SrMg6InGa (P4mm)

SrMg6InGa was built from SrMg6Ga2 (P4/mmm) by replacing 50% of the Ga by In in an ordered pattern.

How was it computed?
Our DFT code relaxed the cell in r2SCAN, with our DFT code's soft PAW datasets, plane waves to 500 eV, Gaussian smearing of 0.1 eV. A copy was also relaxed with the hybrid HSE06 (our DFT code), PBEsol (our DFT code) and the machine-learned potential PET-OMat-S.

Computing times, on virtual CPUs of a shared AMD EPYC server
Method | k-points | One run
r2SCAN (our DFT code) | 7×7×3 | 63 s on 1 CPU
r2SCAN (VASP) | 7×7×3 | not given
PBEsol (our DFT code) | 7×7×3 | 27 s on 1 CPU
SCAN (VASP) | 7×7×3 | not given
HSE06 (our DFT code) | 7×7×3 | 56 s on 4 CPUs
PET-OMat-S | n/a | under 1 s on 1 CPU
One run is the wall time to compute the 9-atom cell from scratch, at fixed geometry with those k-points, plus any analysis of its bands, orbitals and charges, which differs between methods.

HSE06 tends to make a metal's bands too wide and its moments too large, so a GGA is often nearer to measurement. The density of states is a broadened average over interpolated bands, and can be 20% or more from the value at the Fermi level itself.

Where are the atoms?
The crystal is tetragonal (P4mm). Its primitive cell in extended XYZ format, in Å:
9
Lattice="4.6116 0 0 0 4.6116 0 0 0 10.421" pbc="T T T"
Mg 0 0 5.244
Mg 2.306 2.306 5.258
Mg 0 2.306 3.059
Mg 0 2.306 7.459
Mg 2.306 0 3.059
Mg 2.306 0 7.459
In 2.306 2.306 1.257
Ga 2.306 2.306 8.979
Sr 0 0 10.331

What does the calculation predict?
Property | r2SCAN | HSE06 | PBEsol | PET-OMat-S
Formation energy (eV/atom) | −0.202 | −0.177 | −0.174 | −0.159
Volume per atom (Å³) | 24.62 | 24.94 | 24.26 | 25.02
Bulk modulus (GPa) | n/a | 38 | 39 | 35
Density of states within 0.4 eV of E_F (states/eV per atom) | 0.36 | 0.33 | 0.40 | n/a
Shear modulus (GPa) | n/a | 21 | 23 | 17
Debye temperature from elasticity (K) | n/a | 297 | 304 | 264

It has no band gap in r2SCAN. It has none in HSE06 either.

What is known of its stability?
At 0 K, r2SCAN finds no imaginary vibration at the zone centre.